In2Ga2P3Sb (Cmm2)

In2Ga2P3Sb was derived from In2Ga2P3Sb (Amm2; itself made from In4P3As by substitution) by rearranging the P and Sb atoms into a pattern of space group Ima2.

VASP relaxed the cell in PBEsol, with PBE PAW potentials (P, Ga_d, In_d, Sb), a 450 eV cutoff, Gaussian smearing of 0.02 eV. That geometry also served for the hybrid PBE0 (VASP). A copy was also relaxed with the machine-learned potential PET-OMat-S+D3(BJ).

Computing times, on virtual CPUs of a shared server
Method | k-points | One run
PBEsol (VASP) | 4×4×4 | 2.5 min on 6 CPUs
r2SCAN (VASP) | 4×4×4 | 6 min on 8 CPUs
PBE0 (VASP) | 2×2×2 | 8.7 min on 8 CPUs
PET-OMat-S+D3(BJ) | n/a | under 1 s on 1 CPU
One run is the wall time to compute the 16-atom cell from scratch, at fixed geometry with those k-points, plus any analysis of its bands, orbitals and charges, which differs between methods.

The formation energy's elemental references include orthorhombic P.

Band gap (eV): PBEsol gives 0.00, PBE0 gives 1.47
Formation energy (eV/atom): PBEsol gives −0.181, PET-OMat-S+D3(BJ) gives −0.170
Volume per atom (Å³): PBEsol gives 24.68, PET-OMat-S+D3(BJ) gives 24.88
Bulk modulus (GPa): PET-OMat-S+D3(BJ) gives 63

It has no band gap in PBEsol. The tight-binding model GFN1-xTB has no result, as it failed a test of convergence.

At 0 K, PET-OMat-S+D3(BJ) finds no imaginary vibration at the zone centre.

data_In2Ga2P3Sb
_symmetry_space_group_name_H-M 'Cmm2'
_symmetry_Int_Tables_number 35
_cell_length_a 8.175
_cell_length_b 8.248
_cell_length_c 5.857
_cell_angle_alpha 90
_cell_angle_beta 90
_cell_angle_gamma 90
loop_
_atom_site_label
_atom_site_fract_x
_atom_site_fract_y
_atom_site_fract_z
P1 0 0 0.7277
Sb1 0 0.5 0.7288
P2 0.25 0.25 0.2692
Ga1 0 0.2367 0.489
In1 0.2385 0 0.0135

In has 3 P at 2.55 to 2.57 and 1 Sb at 2.71 Å; Ga has 3 P at 2.40 to 2.42 and 1 Sb at 2.59 Å.